Relaxed structures: MnCoS2

Films of MnCoS2 with (11-20) faces were cut to different thicknesses. Each has the bulk's composition, and bare surfaces. Indices refer to the conventional cell of the ordered crystal (R-3m). The in-plane lattice was held at the bulk's, and all atoms relaxed.

MnCoS2 (R-3m), spin-polarized, relaxed in PBEsol (GPAW):
{"group": "R-3m", "cell": {"a": 3.428, "c": 15.987}, "sites": [["Co", "3a", 0, 0, 0], ["Mn", "3b", 0, 0, 0.5], ["S", "6c", 0, 0, 0.2584]]}

The (11-20) surface of MnCoS2 (R-3m), 3.4 Å film, spin-polarized, relaxed in PBEsol (GPAW) (doubtful):
8
Lattice="5.6843 -0.0022 0 -2.0651 5.5667 0 0 0 14.7104" pbc="T T F"
S 0.813 1.455 6.23
S 2.807 4.109 6.23
Mn 2.842 -0.001 7.016
Co -1.033 2.783 7.124
Co 0 0 7.586
Mn 1.81 2.782 7.695
S 3.839 1.326 8.481
S -0.22 4.239 8.481

The (11-20) surface of MnCoS2 (R-3m), 6.8 Å film, spin-polarized, relaxed in PBEsol (GPAW) (doubtful):
16
Lattice="5.6843 -0.0022 0 -2.0651 5.5667 0 0 0 18.1311" pbc="T T F"
S 0.847 1.482 6.139
S 2.772 4.083 6.139
Mn 2.842 -0.001 6.734
Co -1.033 2.783 6.877
Co 0 0 7.476
Mn 1.81 2.782 7.735
S 3.819 1.334 8.278
S -0.2 4.23 8.278
S 0.832 1.447 9.853
S 2.787 4.118 9.853
Mn 2.842 -0.001 10.396
Co -1.033 2.783 10.655
Co 0 0 11.254
Mn 1.81 2.782 11.397
S 3.804 1.299 11.992
S -0.185 4.265 11.992
